Relaxed structures: Ge3Si3N8

One point defect at a time was put into Ge3Si3N8: N vacancy (next to 2 Ge and 2 Si); Si vacancy. The perfect cell has 28 atoms. Its lattice was held, and the atoms relaxed.

A neutral N vacancy (next to 2 Ge and 2 Si) in Ge3Si3N8 (R-3m), 28-atom cell, relaxed in PBEsol (VASP):
27
Lattice="0 -4.8779 -2.8163 0 4.8779 -2.8163 9.2515 -1.626 -2.8163" pbc="T T T"
N 8 -0.889 -7.136
Si 6.907 -2.344 -6.994
Si 6.987 -4.865 -5.633
N 7.952 -3.238 -5.633
N 5.851 -1.707 -5.633
N 3.318 -0.017 -5.633
Ge 5.211 0.049 -5.633
Ge 8.636 0.181 -5.633
Ge 9.202 3.188 -5.633
N 5.937 -3.973 -4.315
N 3.378 -2.527 -4.322
Si 6.907 -2.344 -4.271
N 1.257 -0.801 -4.334
Si 2.292 0.788 -4.225
N 8 -0.889 -4.129
N 5.937 0.905 -4.134
N 3.378 2.351 -4.127
N 1.23 -3.419 -2.816
Ge 0.598 -1.656 -2.816
Ge 4.025 -1.649 -2.816
N 5.945 -1.627 -2.816
N 3.388 0.094 -2.816
N 1.344 1.577 -2.816
Ge 4.618 1.61 -2.816
Si 2.31 3.208 -2.816
Si 2.292 0.788 -1.408
N 1.257 -0.801 -1.299

A neutral Si vacancy in Ge3Si3N8 (R-3m), 28-atom cell, spin-polarized, relaxed in PBEsol (VASP):
{"group": "C2/m", "cell": {"a": 9.756, "b": 5.633, "c": 9.806, "beta": 109.37}, "sites": [["Ge", "4i", 0.0608, 0.5, 0.1859], ["Ge", "4i", 0.0647, 0, 0.6802], ["Ge", "4i", 0.2433, 0, 0.2467], ["N", "4i", 0.1303, 0.5, 0.3902], ["N", "4i", 0.1387, 0, 0.3849], ["N", "4i", 0.1412, 0.5, 0.8851], ["N", "4i", 0.1531, 0, 0.8805], ["N", "8j", 0.1278, 0.2715, 0.6115], ["N", "8j", 0.1388, 0.2441, 0.1191], ["Si", "2d", 0, 0.5, 0.5], ["Si", "4e", 0.25, 0.25, 0], ["Si", "4f", 0.25, 0.25, 0.5]]}
